Relaxed structures: Mn3FeIr12

In Mn3FeIr12, every Ir atom was replaced by Co, Ni, Zn or Ru. Each began in the structure of Mn3FeIr12, and the atoms and the lattice relaxed within its symmetry.

Mn3FeCo12 (Im-3m), held on the lattice of Mn3FeIr12, spin-polarized, relaxed in PBEsol (Quantum ESPRESSO):
{"group": "Im-3m", "cell": {"a": 7.547}, "sites": [["Co", "24h", 0, 0.2467, 0.2467], ["Fe", "2a", 0, 0, 0], ["Mn", "6b", 0, 0, 0.5]]}
